Relaxed structures: PtIn2

One point defect at a time was put into PtIn2: In vacancy; Pt-on-In antisite; Pt vacancy. The perfect cell has 24 atoms. Its lattice was held, and the atoms relaxed.

A neutral In vacancy in PtIn2 (Fm-3m), 24-atom cell, relaxed in PBEsol (VASP):
{"group": "F-43m", "cell": {"a": 12.747}, "sites": [["In", "4b", 0, 0, 0.5], ["In", "4c", 0.25, 0.25, 0.25], ["In", "4d", 0.25, 0.25, 0.75], ["In", "24f", 0, 0, 0.2413], ["In", "24g", 0.0022, 0.25, 0.75], ["Pt", "16e", 0.1243, 0.1243, 0.6243], ["Pt", "16e", 0.1285, 0.1285, 0.1285]]}

A neutral Pt-on-In antisite in PtIn2 (Fm-3m), 24-atom cell, relaxed in PBEsol (VASP):
{"group": "F-43m", "cell": {"a": 12.747}, "sites": [["In", "4b", 0, 0, 0.5], ["In", "4c", 0.25, 0.25, 0.25], ["In", "4d", 0.25, 0.25, 0.75], ["In", "24f", 0, 0, 0.2447], ["In", "24g", 0.0003, 0.25, 0.25], ["Pt", "4a", 0, 0, 0], ["Pt", "16e", 0.1244, 0.3756, 0.3756], ["Pt", "16e", 0.1248, 0.1248, 0.6248]]}

A neutral Pt vacancy in PtIn2 (Fm-3m), 24-atom cell, relaxed in PBEsol (VASP):
{"group": "Fm-3m", "cell": {"a": 12.747}, "sites": [["In", "32f", 0.1222, 0.1222, 0.1222], ["In", "32f", 0.1252, 0.1252, 0.3748], ["Pt", "4b", 0, 0, 0.5], ["Pt", "24d", 0, 0.25, 0.25]]}

A neutral Pt vacancy in PtIn2 (Fm-3m), 24-atom cell, relaxed in r2SCAN (VASP):
{"group": "Fm-3m", "cell": {"a": 12.819}, "sites": [["In", "32f", 0.1224, 0.1224, 0.1224], ["In", "32f", 0.1252, 0.1252, 0.3748], ["Pt", "4b", 0, 0, 0.5], ["Pt", "24d", 0, 0.25, 0.25]]}
